Monoclinic Zr2Ta4Mo2SiGe3 from first principles

This crystal was modelled from ZrTa2MoSi2 (Fmm2; itself made from Ta2Si by substitution) by replacing 75% of the Si by Ge in an ordered pattern.

VASP relaxed the cell in r2SCAN, with PBE PAW potentials (Si, Ge_d, Zr_sv, Mo_sv, Ta_pv), a 500 eV cutoff, Gaussian smearing of 0.1 eV. A copy was also relaxed with the machine-learned potential PET-OMAD-S.

Computing times, on virtual CPUs of a shared Intel Xeon server
Method | k-points | One run
r2SCAN (VASP) | 6×5×5 | 3.7 min on 16 CPUs
MS-PBEl (VASP) | 6×5×5 | 6 min on 8 CPUs
PET-OMAD-S | n/a | under 1 s on 1 CPU
One run is the wall time to compute the 12-atom cell from scratch, at fixed geometry with those k-points, plus any analysis of its bands, orbitals and charges, which differs between methods.

The density of states is a broadened average over interpolated bands, and can be 20% or more from the value at the Fermi level itself. The k-mesh alone can make changes of about 3% in the density of states, so its trend here is hardly resolved.

The crystal is monoclinic (C2). Its primitive cell in extended XYZ format, in Å:
12
Lattice="-5.2282 -0.002 0 -0.0018 -4.4195 -4.3971 -0.0018 -4.4195 4.3971" pbc="T T T"
Ge -3.924 -6.631 2.155
Ge -1.308 -2.21 2.156
Ge -3.922 -2.211 2.142
Si -1.31 -6.63 2.151
Zr -2.613 -4.405 -1.347
Zr -0.004 -4.435 3.05
Mo -2.588 -4.46 1.515
Mo -0.029 -4.38 -2.882
Ta -2.59 -1.428 -0.06
Ta -0.012 -5.841 -0.013
Ta -2.607 -7.418 -0.013
Ta -0.026 -2.992 -0.06

Method | Formation energy (eV/atom) | Volume per atom (Å³) | Bulk modulus (GPa) | Density of states within 0.4 eV of E_F (states/eV per atom)
r2SCAN | −0.388 | 16.93 | n/a | 0.65
PET-OMAD-S | −0.438 | 16.63 | 177 | n/a

It has no band gap in r2SCAN, and the states at the Fermi level are mainly Mo d and Ta d.

At 0 K, PET-OMAD-S finds no imaginary vibration in a supercell of 24 atoms.